Computed properties of Zr3Ta5Si8 (Pm)

Zr3Ta5Si8 was built from Zr3Ti5Si8 (Pm; itself made from TiSi by substitution) by replacing Ti by Ta.

Method
Structure relaxed by r2SCAN in the program VASP. Also run on that structure: the hybrid HSE06 (VASP). Relaxed separately: PBEsol (VASP) and the machine-learned potential PET-MAD-S 1.6.

Computing times, on virtual CPUs of a shared AMD EPYC server
Method | k-points | One run
r2SCAN (VASP) | 5×9×3 | not given
r2SCAN (GPAW) | 5×9×3 | 9.2 min on 8 CPUs
PBEsol (VASP) | 5×9×3 | not given
mBEEF (VASP) | 5×9×3 | not given
SCAN (GPAW) | 5×9×3 | 12 min on 8 CPUs
HSE06 (VASP) | 6×10×4 | not given
PET-MAD-S 1.6 | n/a | under 1 s on 1 CPU
One run is the wall time to compute the 16-atom cell from scratch, at fixed geometry with those k-points, plus any analysis of its bands, orbitals and charges, which differs between methods. HSE06 (VASP) takes its exact exchange from every second k-point along each axis.

HSE06 tends to make a metal's bands too wide and its moments too large, so a GGA is often nearer to measurement. The density of states is a broadened average over interpolated bands, and can be 20% or more from the value at the Fermi level itself.

Structure
The crystal is monoclinic (Pm). Its primitive cell in fractional coordinates:
a, b, c = 6.644, 3.773, 10.202 Å; α, β, γ = 90°, 89.66°, 90°
Si 0.5475 0 0.4301
Si 0.4491 0.5 0.0675
Si 0.9477 0.5 0.1845
Si 0.0332 0 0.3204
Si 0.5357 0 0.934
Si 0.4559 0.5 0.5694
Si 0.9713 0.5 0.6769
Si 0.058 0 0.8173
Ta 0.67 0 0.1864
Ta 0.8219 0.5 0.4376
Ta 0.1705 0 0.0671
Ta 0.3284 0.5 0.8131
Ta 0.182 0 0.5594
Zr 0.3195 0.5 0.3133
Zr 0.6816 0 0.6869
Zr 0.8275 0.5 0.9358

Properties
Formation energy (eV/atom): r2SCAN gives −0.620, PBEsol gives −0.671, PET-MAD-S 1.6 gives −0.669
Volume per atom (Å³): r2SCAN gives 15.98, PBEsol gives 15.79, PET-MAD-S 1.6 gives 15.86
Bulk modulus (GPa): PET-MAD-S 1.6 gives 177
Density of states within 0.4 eV of E_F (states/eV per atom): r2SCAN gives 0.44, HSE06 gives 0.37, PBEsol gives 0.47

It has no band gap in r2SCAN, and the states at the Fermi level are mainly Ta d and Zr d. It has none in HSE06 either.

Stability
At 0 K, PET-MAD-S 1.6 finds no imaginary vibration in a supercell of 64 atoms.